Relaxed structures: TaCo

In TaCo, every Co atom was replaced by Ni or Ir. Each began in the structure of TaCo, and the atoms and the lattice relaxed within its symmetry.

TaCo (Pnma), relaxed in BEEF-vdW (VASP):
{"group": "Pnma", "cell": {"a": 5.659, "b": 4.031, "c": 5.062}, "sites": [["Co", "4c", 0.0486, 0.25, 0.6563], ["Ta", "4c", 0.171, 0.25, 0.138]]}

TaCo (Pnma), relaxed in r2SCAN+rVV10 (our DFT code):
{"group": "Pnma", "cell": {"a": 5.59, "b": 3.985, "c": 5.011}, "sites": [["Co", "4c", 0.0484, 0.25, 0.6581], ["Ta", "4c", 0.1717, 0.25, 0.1388]]}

TaNi (Pnma), unstable to distortion according to a learned potential, relaxed in PBEsol (our DFT code):
{"group": "Pnma", "cell": {"a": 5.68, "b": 3.95, "c": 5.044}, "sites": [["Ni", "4c", 0.0468, 0.25, 0.6388], ["Ta", "4c", 0.1653, 0.25, 0.1332]]}

TaNi (Pnma), unstable to distortion according to a learned potential, relaxed in BEEF-vdW (VASP):
{"group": "Pnma", "cell": {"a": 5.691, "b": 4.035, "c": 5.129}, "sites": [["Ni", "4c", 0.0488, 0.25, 0.6384], ["Ta", "4c", 0.1635, 0.25, 0.1335]]}

TaNi (Pnma), unstable to distortion according to a learned potential, relaxed in r2SCAN+rVV10 (our DFT code):
{"group": "Pnma", "cell": {"a": 5.729, "b": 3.936, "c": 5.04}, "sites": [["Ni", "4c", 0.0471, 0.25, 0.6405], ["Ta", "4c", 0.1671, 0.25, 0.1331]]}

TaNi (Pnma), unstable to distortion according to a learned potential, relaxed in HSE06 (our DFT code):
{"group": "Pnma", "cell": {"a": 5.723, "b": 3.968, "c": 5.042}, "sites": [["Ni", "4c", 0.0457, 0.25, 0.643], ["Ta", "4c", 0.1665, 0.25, 0.1334]]}

TaIr (Pnma), relaxed in PBEsol (our DFT code):
{"group": "Pnma", "cell": {"a": 5.159, "b": 4.471, "c": 5.515}, "sites": [["Ir", "4c", 0.0796, 0.25, 0.6354], ["Ta", "4c", 0.1377, 0.25, 0.1161]]}

TaIr (Pnma), relaxed in BEEF-vdW (VASP):
{"group": "Pnma", "cell": {"a": 5.251, "b": 4.518, "c": 5.563}, "sites": [["Ir", "4c", 0.0789, 0.25, 0.6366], ["Ta", "4c", 0.1402, 0.25, 0.1168]]}

TaIr (Pnma), relaxed in r2SCAN+rVV10 (our DFT code):
{"group": "Pnma", "cell": {"a": 5.24, "b": 4.465, "c": 5.489}, "sites": [["Ir", "4c", 0.0761, 0.25, 0.6386], ["Ta", "4c", 0.1433, 0.25, 0.1176]]}

TaIr (Pnma), relaxed in HSE06 (our DFT code) (doubtful: it relaxed to a cell whose proportions differ from the given one's by over 8%):
{"group": "Pnma", "cell": {"a": 5.764, "b": 4.32, "c": 5.317}, "sites": [["Ir", "4c", 0.0435, 0.25, 0.6737], ["Ta", "4c", 0.1668, 0.25, 0.1436]]}

TaIr (Pnma), held on the lattice of TaCo, relaxed in r2SCAN (our DFT code):
{"group": "Pnma", "cell": {"a": 5.614, "b": 3.992, "c": 5.023}, "sites": [["Ir", "4c", 0.0522, 0.25, 0.6641], ["Ta", "4c", 0.1659, 0.25, 0.1423]]}

TaIr (Pnma), held on the lattice of TaCo, relaxed in PBEsol (our DFT code):
{"group": "Pnma", "cell": {"a": 5.618, "b": 3.967, "c": 4.988}, "sites": [["Ir", "4c", 0.0525, 0.25, 0.6622], ["Ta", "4c", 0.1655, 0.25, 0.1415]]}

TaIr (Pnma), held on the lattice of TaCo, relaxed in BEEF-vdW (VASP):
{"group": "Pnma", "cell": {"a": 5.659, "b": 4.031, "c": 5.063}, "sites": [["Ir", "4c", 0.0528, 0.25, 0.6625], ["Ta", "4c", 0.1647, 0.25, 0.1413]]}

TaIr (Pnma), held on the lattice of TaCo, relaxed in r2SCAN+rVV10 (our DFT code):
{"group": "Pnma", "cell": {"a": 5.591, "b": 3.985, "c": 5.011}, "sites": [["Ir", "4c", 0.0529, 0.25, 0.6634], ["Ta", "4c", 0.1653, 0.25, 0.142]]}

TaIr (Pnma), held on the lattice of TaCo, relaxed in HSE06 (our DFT code):
{"group": "Pnma", "cell": {"a": 5.557, "b": 4.005, "c": 5.028}, "sites": [["Ir", "4c", 0.0512, 0.25, 0.6663], ["Ta", "4c", 0.1655, 0.25, 0.1444]]}
